Relaxed structures: NbCoB2

In NbCoB2, one Co atom in 8 was replaced by Zn or Rh. All runs used one cell of 32 atoms, in which the atoms and the lattice relaxed.

NbCoB2 (Pnma), relaxed in r2SCAN:
{"group": "Pnma", "cell": {"a": 5.912, "b": 3.155, "c": 8.134}, "sites": [["B", "4c", 0.1649, 0.25, 0.8285], ["B", "4c", 0.2302, 0.25, 0.4234], ["Co", "4c", 0.0093, 0.75, 0.3874], ["Nb", "4c", 0.1369, 0.25, 0.1322]]}

NbCoB2 (Pnma), relaxed in PBEsol:
{"group": "Pnma", "cell": {"a": 5.893, "b": 3.142, "c": 8.099}, "sites": [["B", "4c", 0.1644, 0.25, 0.8288], ["B", "4c", 0.2317, 0.25, 0.4235], ["Co", "4c", 0.0091, 0.75, 0.3873], ["Nb", "4c", 0.1373, 0.25, 0.1324]]}

NbCoB2 (Pnma), relaxed in r2SCAN+rVV10:
{"group": "Pnma", "cell": {"a": 5.901, "b": 3.151, "c": 8.12}, "sites": [["B", "4c", 0.1647, 0.25, 0.8285], ["B", "4c", 0.2303, 0.25, 0.4235], ["Co", "4c", 0.0092, 0.75, 0.3874], ["Nb", "4c", 0.1372, 0.25, 0.1322]]}

NbCoB2 (Pnma), relaxed in HSE06:
{"group": "Pnma", "cell": {"a": 5.853, "b": 3.162, "c": 8.085}, "sites": [["B", "4c", 0.1642, 0.25, 0.8289], ["B", "4c", 0.2281, 0.25, 0.4245], ["Co", "4c", 0.0098, 0.75, 0.3872], ["Nb", "4c", 0.1375, 0.25, 0.1322]]}

Zn substituting for Co in NbCoB2 (Pnma), 1 in 8, relaxed in r2SCAN:
32
Lattice="0 -6.2694 0 5.9763 -3.1347 -0.0053 -0.0073 3.1347 8.1741" pbc="T T T"
B 1.614 -3.917 0.625
B 1.614 -0.785 0.625
Co 2.926 -5.486 0.927
Co 2.958 -2.351 0.927
Nb 5.156 -7.057 1.054
Nb 5.156 -3.915 1.054
B 1.027 -2.351 1.31
B 0.984 -5.486 1.395
B 3.947 -5.486 2.678
B 3.979 -2.351 2.684
Nb 2.189 -3.926 3.011
Nb 2.189 -0.776 3.011
Co 5.924 -2.351 3.142
Zn 0.018 -2.351 3.174
B 4.533 -7.085 3.472
B 4.533 -3.886 3.472
B 1.354 0.784 4.706
B 1.473 -2.351 4.773
Co 0.039 -3.895 5.007
Co 0.039 -0.808 5.007
Nb 3.737 -5.486 5.207
Nb 3.812 -2.351 5.164
B 1.979 -3.92 5.494
B 1.979 -0.782 5.494
B 4.978 -3.927 6.76
B 4.978 -0.775 6.76
Nb 0.803 -2.351 7.099
Nb 0.807 0.784 7.076
Co 3.038 -3.899 7.256
Co 3.038 -0.803 7.256
B 4.366 -5.486 7.542
B 4.36 -2.351 7.541

Zn substituting for Co in NbCoB2 (Pnma), 1 in 8, relaxed in PBEsol:
32
Lattice="0 -6.2463 0 5.9544 -3.1231 -0.0055 -0.0076 3.1231 8.1373" pbc="T T T"
B 1.6 -3.904 0.621
B 1.6 -0.781 0.621
Co 2.919 -5.466 0.923
Co 2.945 -2.342 0.923
Nb 5.135 -7.031 1.052
Nb 5.135 -3.9 1.052
B 1.018 -2.342 1.302
B 0.979 -5.466 1.389
B 3.932 -5.466 2.672
B 3.961 -2.342 2.674
Nb 2.18 -3.913 2.996
Nb 2.18 -0.772 2.996
Co 5.902 -2.342 3.131
Zn 0.021 -2.342 3.151
B 4.512 -7.057 3.458
B 4.512 -3.874 3.458
B 1.472 -2.342 4.749
B 1.353 0.781 4.684
Co 0.038 -3.872 4.985
Co 0.038 -0.813 4.985
Nb 3.799 -2.342 5.142
Nb 3.725 -5.466 5.183
B 1.974 -3.907 5.468
B 1.974 -0.778 5.468
B 4.962 -3.913 6.732
B 4.962 -0.772 6.732
Nb 0.802 0.781 7.042
Nb 0.805 -2.342 7.067
Co 3.025 -3.887 7.222
Co 3.025 -0.797 7.222
B 4.358 -5.466 7.511
B 4.351 -2.342 7.508

Zn substituting for Co in NbCoB2 (Pnma), 1 in 8, relaxed in r2SCAN+rVV10:
32
Lattice="0 -6.2629 0 5.9641 -3.1314 -0.0053 -0.0073 3.1314 8.1592" pbc="T T T"
B 1.61 -3.913 0.623
B 1.61 -0.784 0.623
Co 2.921 -5.48 0.924
Co 2.952 -2.349 0.925
Nb 5.144 -7.049 1.054
Nb 5.144 -3.911 1.054
B 1.023 -2.349 1.309
B 0.981 -5.48 1.393
B 3.938 -5.48 2.672
B 3.969 -2.349 2.678
Nb 2.183 -3.922 3.005
Nb 2.183 -0.775 3.005
Co 5.912 -2.349 3.138
Zn 0.017 -2.349 3.168
B 4.524 -7.078 3.466
B 4.524 -3.882 3.466
B 1.352 0.783 4.697
B 1.469 -2.349 4.763
Co 0.039 -3.891 4.997
Co 0.039 -0.806 4.997
Nb 3.732 -5.48 5.197
Nb 3.806 -2.349 5.156
B 1.976 -3.916 5.485
B 1.976 -0.781 5.485
B 4.969 -3.923 6.747
B 4.969 -0.774 6.747
Nb 0.803 -2.349 7.085
Nb 0.807 0.783 7.063
Co 3.031 -3.896 7.243
Co 3.031 -0.802 7.243
B 4.357 -5.48 7.529
B 4.352 -2.349 7.528

Zn substituting for Co in NbCoB2 (Pnma), 1 in 8, relaxed in HSE06:
32
Lattice="0 -6.2731 0 5.9287 -3.1366 -0.0061 -0.0083 3.1366 8.1325" pbc="T T T"
B 1.61 -3.921 0.615
B 1.61 -0.784 0.615
Co 2.899 -5.489 0.922
Co 2.935 -2.352 0.924
Nb 5.112 -7.063 1.044
Nb 5.112 -3.915 1.044
B 1.02 -2.352 1.294
B 0.97 -5.489 1.377
B 3.902 -5.489 2.659
B 3.942 -2.352 2.674
Nb 2.173 -3.926 2.994
Nb 2.173 -0.779 2.994
Co 5.875 -2.352 3.116
Zn 0.014 -2.352 3.169
B 4.498 -7.097 3.463
B 4.498 -3.881 3.463
B 1.459 -2.352 4.747
B 1.339 0.784 4.671
Co 0.04 -3.926 4.982
Co 0.04 -0.778 4.982
Nb 3.78 -2.352 5.147
Nb 3.709 -5.489 5.193
B 1.965 -3.923 5.464
B 1.965 -0.782 5.464
B 4.942 -3.929 6.725
B 4.942 -0.776 6.725
Nb 0.813 0.784 7.046
Nb 0.794 -2.352 7.052
Co 3.014 -3.896 7.221
Co 3.014 -0.808 7.221
B 4.326 -5.489 7.505
B 4.313 -2.352 7.514

Rh substituting for Co in NbCoB2 (Pnma), 1 in 8, relaxed in r2SCAN:
32
Lattice="0 -6.3147 0 5.9675 -3.1573 0.0076 0.0104 3.1573 8.1914" pbc="T T T"
B 1.609 -3.954 0.623
B 1.609 -0.782 0.623
Co 2.921 -5.525 0.916
Co 2.937 -2.368 0.921
Nb 5.137 -7.119 1.057
Nb 5.137 -3.931 1.057
B 1.009 -2.368 1.336
B 0.982 -5.525 1.398
B 3.919 -5.525 2.679
B 3.973 -2.368 2.689
Nb 2.215 -3.96 3.012
Nb 2.215 -0.776 3.012
Rh 5.941 -5.525 3.18
Co 5.914 -2.368 3.166
B 4.56 -7.149 3.488
B 4.56 -3.901 3.488
B 1.415 0.789 4.719
B 1.414 -2.368 4.782
Co 0.066 -4.017 5.058
Co 0.066 -0.719 5.058
Nb 3.809 -5.525 5.189
Nb 3.785 -2.368 5.203
B 2.008 -3.952 5.512
B 2.008 -0.784 5.512
B 4.986 -3.943 6.802
B 4.986 -0.793 6.802
Nb 0.819 -2.368 7.108
Nb 0.829 0.789 7.122
Co 3.045 -3.949 7.273
Co 3.045 -0.787 7.273
B 4.363 -5.525 7.556
B 4.363 -2.368 7.572

Rh substituting for Co in NbCoB2 (Pnma), 1 in 8, relaxed in PBEsol:
32
Lattice="0 -6.2884 0 5.9466 -3.1442 0.0069 0.0094 3.1442 8.155" pbc="T T T"
B 1.596 -3.937 0.619
B 1.596 -0.779 0.619
Co 2.912 -5.502 0.911
Co 2.926 -2.358 0.917
Nb 5.117 -7.09 1.055
Nb 5.117 -3.915 1.055
B 1 -2.358 1.33
B 0.976 -5.502 1.389
B 3.904 -5.502 2.67
B 3.956 -2.358 2.678
Nb 2.202 -3.944 2.997
Nb 2.202 -0.773 2.997
Co 5.896 -2.358 3.149
Rh 5.919 -5.502 3.168
B 4.536 -7.117 3.472
B 4.536 -3.887 3.472
B 1.419 0.786 4.696
B 1.414 -2.358 4.759
Co 0.063 -4.003 5.035
Co 0.063 -0.713 5.035
Nb 3.8 -5.502 5.166
Nb 3.774 -2.358 5.18
B 2.004 -3.935 5.485
B 2.004 -0.781 5.485
B 4.971 -3.926 6.773
B 4.971 -0.79 6.773
Nb 0.817 -2.358 7.074
Nb 0.829 0.786 7.089
Co 3.033 -3.934 7.239
Co 3.033 -0.782 7.239
B 4.356 -5.502 7.523
B 4.355 -2.358 7.539

Rh substituting for Co in NbCoB2 (Pnma), 1 in 8, relaxed in r2SCAN+rVV10:
32
Lattice="0 -6.3078 0 5.9556 -3.1539 0.0075 0.0103 3.1539 8.1765" pbc="T T T"
B 1.606 -3.949 0.621
B 1.606 -0.782 0.621
Co 2.916 -5.519 0.913
Co 2.931 -2.365 0.918
Nb 5.125 -7.111 1.056
Nb 5.125 -3.927 1.056
B 1.006 -2.365 1.333
B 0.979 -5.519 1.396
B 3.91 -5.519 2.673
B 3.964 -2.365 2.684
Nb 2.208 -3.956 3.006
Nb 2.208 -0.775 3.006
Rh 5.928 -5.519 3.175
Co 5.902 -2.365 3.161
B 4.55 -7.142 3.483
B 4.55 -3.897 3.483
B 1.412 0.788 4.71
B 1.413 -2.365 4.773
Co 0.065 -4.011 5.047
Co 0.065 -0.72 5.047
Nb 3.803 -5.519 5.18
Nb 3.781 -2.365 5.194
B 2.006 -3.948 5.503
B 2.006 -0.783 5.503
B 4.978 -3.939 6.789
B 4.978 -0.792 6.789
Nb 0.819 -2.365 7.095
Nb 0.829 0.788 7.108
Co 3.039 -3.945 7.26
Co 3.039 -0.786 7.26
B 4.355 -5.519 7.543
B 4.355 -2.365 7.559

Rh substituting for Co in NbCoB2 (Pnma), 1 in 8, relaxed in HSE06:
32
Lattice="0 -6.3283 0 5.9083 -3.1641 0.0088 0.0121 3.1641 8.1418" pbc="T T T"
B 1.607 -3.961 0.609
B 1.607 -0.785 0.609
Co 2.89 -5.537 0.914
Co 2.909 -2.373 0.919
Nb 5.087 -7.134 1.051
Nb 5.087 -3.94 1.051
B 0.998 -2.373 1.321
B 0.969 -5.537 1.388
B 3.868 -5.537 2.667
B 3.927 -2.373 2.679
Nb 2.186 -3.967 2.994
Nb 2.186 -0.779 2.994
Rh 5.87 -5.537 3.153
Co 5.849 -2.373 3.151
B 4.529 -7.166 3.479
B 4.529 -3.908 3.479
B 1.397 -2.373 4.74
B 1.375 0.791 4.687
Co 0.074 -4.001 5.027
Co 0.074 -0.745 5.027
Nb 3.765 -5.537 5.161
Nb 3.755 -2.373 5.172
B 1.996 -3.962 5.476
B 1.996 -0.784 5.476
B 4.944 -3.953 6.764
B 4.944 -0.793 6.764
Nb 0.819 -2.373 7.07
Nb 0.825 0.791 7.072
Co 3.02 -3.957 7.228
Co 3.02 -0.789 7.228
B 4.312 -5.537 7.522
B 4.31 -2.373 7.537
